Relaxed structures: Zr3Ag5

Films of Zr3Ag5 with (110) faces were cut to different thicknesses. Each has the bulk's composition, and bare surfaces. The in-plane lattice was held at the bulk's, and all atoms relaxed.

Zr3Ag5 (P4/mmm), relaxed in PBEsol:
{"group": "P4/mmm", "cell": {"a": 3.327, "c": 13.542}, "sites": [["Ag", "1b", 0, 0, 0.5], ["Ag", "2g", 0, 0, 0.2744], ["Ag", "2h", 0.5, 0.5, 0.3876], ["Zr", "1a", 0, 0, 0], ["Zr", "2h", 0.5, 0.5, 0.1462]]}

The (110) surface of Zr3Ag5 (P4/mmm), 4.7 Å film, relaxed in r2SCAN:
16
Lattice="13.7994 0 0 0 4.7527 0 0 0 15.3524" pbc="T T F"
Ag 6.9 2.376 6.351
Ag 5.41 0 6.519
Ag 8.389 0 6.519
Ag 3.86 2.376 6.499
Ag 9.94 2.376 6.499
Zr 2.113 0 6.597
Zr 11.687 0 6.597
Zr 0 2.376 6.707
Zr 0 0 8.646
Zr 2.113 2.376 8.755
Ag 5.41 2.376 8.833
Ag 8.389 2.376 8.833
Zr 11.687 2.376 8.755
Ag 3.86 0 8.853
Ag 9.94 0 8.853
Ag 6.9 0 9.002

The (110) surface of Zr3Ag5 (P4/mmm), 4.7 Å film, relaxed in PBEsol:
16
Lattice="13.5428 0 0 0 4.7045 0 0 0 15.3524" pbc="T T F"
Ag 6.771 2.352 6.397
Ag 5.298 0 6.522
Ag 8.245 0 6.522
Ag 3.765 2.352 6.516
Ag 9.778 2.352 6.516
Zr 2.061 0 6.59
Zr 11.481 0 6.59
Zr 0 2.352 6.71
Zr 0 0 8.642
Ag 3.765 0 8.836
Ag 9.778 0 8.836
Zr 2.061 2.352 8.763
Ag 5.298 2.352 8.831
Ag 8.245 2.352 8.831
Zr 11.481 2.352 8.763
Ag 6.771 0 8.956

The (110) surface of Zr3Ag5 (P4/mmm), 7.1 Å film, relaxed in r2SCAN:
24
Lattice="13.7994 0 0 0 4.7527 0 0 0 17.7048" pbc="T T F"
Ag 5.36 0 6.47
Ag 8.439 0 6.47
Ag 3.808 2.376 6.483
Ag 6.9 2.376 6.474
Ag 9.991 2.376 6.483
Zr 2.064 0 6.558
Zr 11.735 0 6.558
Zr 0 2.376 6.777
Zr 0 0 8.852
Ag 3.83 0 8.852
Ag 6.9 0 8.852
Ag 9.969 0 8.852
Zr 2.146 2.376 8.852
Ag 5.377 2.376 8.852
Ag 8.422 2.376 8.852
Zr 11.653 2.376 8.852
Zr 0 2.376 10.927
Zr 2.064 0 11.146
Zr 11.735 0 11.146
Ag 5.36 0 11.234
Ag 8.439 0 11.234
Ag 3.808 2.376 11.222
Ag 6.9 2.376 11.231
Ag 9.991 2.376 11.222

The (110) surface of Zr3Ag5 (P4/mmm), 7.1 Å film, relaxed in PBEsol:
24
Lattice="13.5428 0 0 0 4.7045 0 0 0 17.7048" pbc="T T F"
Ag 5.257 0 6.5
Ag 8.286 0 6.5
Ag 3.728 2.352 6.499
Ag 6.771 2.352 6.502
Ag 9.815 2.352 6.499
Zr 2.016 0 6.571
Zr 11.527 0 6.571
Zr 0 2.352 6.784
Zr 0 0 8.852
Ag 3.743 0 8.852
Ag 6.771 0 8.852
Ag 9.8 0 8.852
Zr 2.109 2.352 8.852
Ag 5.265 2.352 8.852
Ag 8.277 2.352 8.852
Zr 11.433 2.352 8.852
Zr 0 2.352 10.921
Zr 2.016 0 11.134
Zr 11.527 0 11.134
Ag 5.257 0 11.205
Ag 8.286 0 11.205
Ag 3.728 2.352 11.206
Ag 6.771 2.352 11.203
Ag 9.815 2.352 11.206

The (110) surface of Zr3Ag5 (P4/mmm), 9.4 Å film, relaxed in r2SCAN:
32
Lattice="13.7994 0 0 0 4.7527 0 0 0 20.0572" pbc="T T F"
Ag 5.368 0 6.404
Ag 8.431 0 6.404
Ag 3.817 2.376 6.511
Ag 6.9 2.376 6.5
Ag 9.983 2.376 6.511
Zr 2.057 0 6.553
Zr 11.742 0 6.553
Zr 0 2.376 6.735
Ag 3.819 0 8.809
Ag 6.9 0 8.779
Ag 9.98 0 8.809
Zr 2.062 2.376 8.849
Zr 11.737 2.376 8.849
Zr 0 0 8.851
Ag 5.374 2.376 8.898
Ag 8.426 2.376 8.898
Zr 2.062 0 11.209
Ag 5.374 0 11.16
Ag 8.426 0 11.16
Zr 11.737 0 11.209
Zr 0 2.376 11.206
Ag 3.819 2.376 11.248
Ag 9.98 2.376 11.248
Ag 6.9 2.376 11.278
Zr 0 0 13.322
Ag 3.817 0 13.547
Ag 9.983 0 13.547
Zr 2.057 2.376 13.505
Zr 11.742 2.376 13.505
Ag 6.9 0 13.558
Ag 5.368 2.376 13.653
Ag 8.431 2.376 13.653

The (110) surface of Zr3Ag5 (P4/mmm), 9.4 Å film, relaxed in PBEsol:
32
Lattice="13.5428 0 0 0 4.7045 0 0 0 20.0572" pbc="T T F"
Ag 5.262 0 6.476
Ag 8.281 0 6.476
Ag 3.73 2.352 6.539
Ag 6.771 2.352 6.549
Ag 9.813 2.352 6.539
Zr 2.013 0 6.559
Zr 11.53 0 6.559
Zr 0 2.352 6.731
Zr 0 0 8.833
Ag 3.706 0 8.832
Ag 6.771 0 8.82
Ag 9.837 0 8.832
Zr 2.002 2.352 8.847
Zr 11.541 2.352 8.847
Ag 5.251 2.352 8.901
Ag 8.292 2.352 8.901
Zr 2.002 0 11.21
Ag 5.251 0 11.156
Ag 8.292 0 11.156
Zr 11.541 0 11.21
Zr 0 2.352 11.224
Ag 3.706 2.352 11.225
Ag 6.771 2.352 11.237
Ag 9.837 2.352 11.225
Zr 0 0 13.326
Ag 3.73 0 13.518
Ag 6.771 0 13.509
Ag 9.813 0 13.518
Zr 2.013 2.352 13.498
Zr 11.53 2.352 13.498
Ag 5.262 2.352 13.581
Ag 8.281 2.352 13.581

The (110) surface of Zr3Ag5 (P4/mmm), 11.8 Å film, relaxed in r2SCAN:
40
Lattice="13.7994 0 0 0 4.7527 0 0 0 22.4096" pbc="T T F"
Ag 5.374 0 6.439
Ag 8.426 0 6.439
Ag 6.9 2.376 6.414
Ag 3.798 2.376 6.472
Ag 10.001 2.376 6.472
Zr 2.081 0 6.556
Zr 11.719 0 6.556
Zr 0 2.376 6.716
Zr 0 0 8.826
Ag 3.828 0 8.831
Ag 6.9 0 8.832
Ag 9.971 0 8.831
Zr 2.064 2.376 8.841
Ag 5.376 2.376 8.816
Ag 8.423 2.376 8.816
Zr 11.735 2.376 8.841
Zr 2.032 0 11.205
Ag 5.361 0 11.205
Ag 8.438 0 11.205
Zr 11.767 0 11.205
Zr 0 2.376 11.205
Ag 3.827 2.376 11.205
Ag 6.9 2.376 11.205
Ag 9.972 2.376 11.205
Zr 0 0 13.583
Ag 3.828 0 13.579
Ag 6.9 0 13.578
Ag 9.971 0 13.579
Zr 2.064 2.376 13.569
Ag 5.376 2.376 13.594
Ag 8.423 2.376 13.594
Zr 11.735 2.376 13.569
Zr 0 2.376 15.693
Zr 2.081 0 15.853
Zr 11.719 0 15.853
Ag 3.798 2.376 15.938
Ag 10.001 2.376 15.938
Ag 5.374 0 15.971
Ag 8.426 0 15.971
Ag 6.9 2.376 15.996

The (110) surface of Zr3Ag5 (P4/mmm), 11.8 Å film, relaxed in PBEsol:
40
Lattice="13.5428 0 0 0 4.7045 0 0 0 22.4096" pbc="T T F"
Ag 5.271 0 6.506
Ag 8.272 0 6.506
Ag 3.723 2.352 6.517
Ag 6.771 2.352 6.487
Ag 9.82 2.352 6.517
Zr 2.037 0 6.562
Zr 11.506 0 6.562
Zr 0 2.352 6.725
Zr 0 0 8.818
Zr 2.014 2.352 8.846
Zr 11.529 2.352 8.846
Ag 3.723 0 8.852
Ag 6.771 0 8.871
Ag 9.82 0 8.852
Ag 5.261 2.352 8.852
Ag 8.282 2.352 8.852
Zr 1.961 0 11.205
Ag 5.237 0 11.205
Ag 8.305 0 11.205
Zr 11.582 0 11.205
Zr 0 2.352 11.205
Ag 3.717 2.352 11.205
Ag 6.771 2.352 11.205
Ag 9.826 2.352 11.205
Ag 6.771 0 13.538
Zr 0 0 13.592
Ag 3.723 0 13.557
Ag 9.82 0 13.557
Zr 2.014 2.352 13.564
Ag 5.261 2.352 13.557
Ag 8.282 2.352 13.557
Zr 11.529 2.352 13.564
Zr 0 2.352 15.685
Zr 2.037 0 15.847
Zr 11.506 0 15.847
Ag 5.271 0 15.903
Ag 8.272 0 15.903
Ag 3.723 2.352 15.892
Ag 6.771 2.352 15.923
Ag 9.82 2.352 15.892
